Relaxed structures: Hf4NbN5

One point defect at a time was put into Hf4NbN5: N vacancy (next to 5 Hf and 1 Nb); Hf vacancy. The perfect cell has 30 atoms. Its lattice was held, and the atoms relaxed.

A neutral N vacancy (next to 5 Hf and 1 Nb) in Hf4NbN5 (I4/m), 30-atom cell, relaxed in r2SCAN:
29
Lattice="0 7.128 0 7.128 0 0 -3.564 -3.564 -6.759" pbc="T T T"
Nb 0.044 -0.05 -4.583
N -0.763 -2.18 -4.475
Hf 4.291 -1.45 -4.536
N 2.214 -0.709 -4.47
N -2.173 0.729 -4.502
Hf 2.803 1.452 -4.526
N 0.709 2.166 -4.48
Hf -1.405 2.834 -4.536
Hf 1.422 4.325 -4.523
N 3.588 3.548 -4.439
N 0.024 -0.016 -2.32
N 2.801 1.384 -2.284
N 5.778 2.855 -2.289
N 1.391 4.293 -2.257
N 4.273 5.73 -2.279
Hf 2.159 -0.73 -2.224
Hf 4.986 0.761 -2.236
Hf 0.727 2.114 -2.223
Nb 3.608 3.514 -2.176
Hf -0.761 5.016 -2.233
Nb 7.103 0.027 0
Hf 2.812 1.429 0
N 0.737 2.207 0
Hf 5.664 2.799 0
N 3.546 3.62 0
Hf 1.424 4.313 0
N 6.416 4.912 0
Hf 4.326 5.702 0
N 2.161 6.399 0

A neutral N vacancy (next to 5 Hf and 1 Nb) in Hf4NbN5 (I4/m), 30-atom cell, relaxed in PBEsol:
29
Lattice="0 7.0841 0 7.0841 0 0 -3.542 -3.542 -6.7208" pbc="T T T"
N -0.723 -2.145 -4.47
Hf 4.278 -1.434 -4.493
N 2.173 -0.721 -4.462
Nb 0.025 0.014 -4.49
N -2.164 0.72 -4.484
Hf 2.783 1.418 -4.485
N 0.709 2.172 -4.475
Hf -1.411 2.81 -4.497
N 3.548 3.528 -4.463
Hf 1.418 4.28 -4.45
N 0.006 -0.014 -2.258
Hf 4.96 0.738 -2.27
N 2.819 1.397 -2.251
N 5.715 2.821 -2.259
Hf 2.131 -0.732 -2.223
Hf 0.736 2.108 -2.228
Nb 3.567 3.556 -2.231
N 1.378 4.262 -2.237
Hf -0.759 4.96 -2.236
N 4.251 5.714 -2.246
Hf 2.776 1.43 0
N 0.71 2.161 0
Hf 5.655 2.819 0
N 3.536 3.547 0
Hf 1.421 4.279 0
N 6.368 4.92 0
Hf 4.26 5.605 0
N 2.171 6.372 0
Nb 0.048 7.083 0

A neutral Hf vacancy in Hf4NbN5 (I4/m), 30-atom cell, relaxed in r2SCAN:
29
Lattice="0 7.128 0 7.128 0 0 -3.564 -3.564 -6.759" pbc="T T T"
Nb 0.003 0.005 -4.655
Hf 4.357 -1.47 -4.593
Hf 2.825 1.436 -4.581
Hf -1.421 2.862 -4.594
Hf 1.376 4.335 -4.582
N 2.193 -0.732 -4.489
N -2.179 0.732 -4.498
N 0.733 2.196 -4.471
N -0.726 -2.172 -4.395
N 3.556 3.567 -4.438
N 2.838 1.392 -2.364
N -0.008 0.003 -2.321
N 5.757 2.833 -2.27
N 1.385 4.296 -2.261
N 4.297 5.76 -2.288
Hf 2.143 -0.702 -2.165
Hf 4.94 0.771 -2.177
Hf 0.793 2.094 -2.166
Hf -0.739 5 -2.178
Nb 3.567 3.569 -2.104
N 5.042 0.721 0
N 0.648 2.166 0
Hf 5.584 2.821 0
N 3.545 3.572 0
Hf 1.456 4.181 0
N 6.404 4.952 0
Hf 4.259 5.786 0
N 2.174 6.326 0
Nb 0.107 7.118 0

A neutral Hf vacancy in Hf4NbN5 (I4/m), 30-atom cell, relaxed in PBEsol:
29
Lattice="0 7.0841 0 7.0841 0 0 -3.542 -3.542 -6.7208" pbc="T T T"
Nb -0.004 -0.002 -4.6
Hf -1.408 2.852 -4.553
Hf 4.322 -1.452 -4.55
N 2.164 -0.72 -4.467
N -2.152 0.726 -4.473
Hf 2.815 1.425 -4.549
N 0.725 2.164 -4.453
Hf 1.375 4.299 -4.545
N -0.714 -2.142 -4.392
N 3.534 3.544 -4.433
N -0.008 0.002 -2.287
N 2.828 1.4 -2.329
N 5.706 2.822 -2.254
N 4.267 5.706 -2.268
Hf 2.134 -0.69 -2.168
Hf 4.917 0.757 -2.176
Hf 0.78 2.09 -2.171
N 1.39 4.268 -2.248
Hf -0.727 4.967 -2.172
Nb 3.538 3.54 -2.12
N 5.012 0.715 0
N 0.653 2.127 0
Hf 5.561 2.808 0
N 3.524 3.548 0
Hf 1.443 4.154 0
N 6.366 4.935 0
Hf 4.23 5.746 0
N 2.144 6.303 0
Nb 0.095 7.075 0
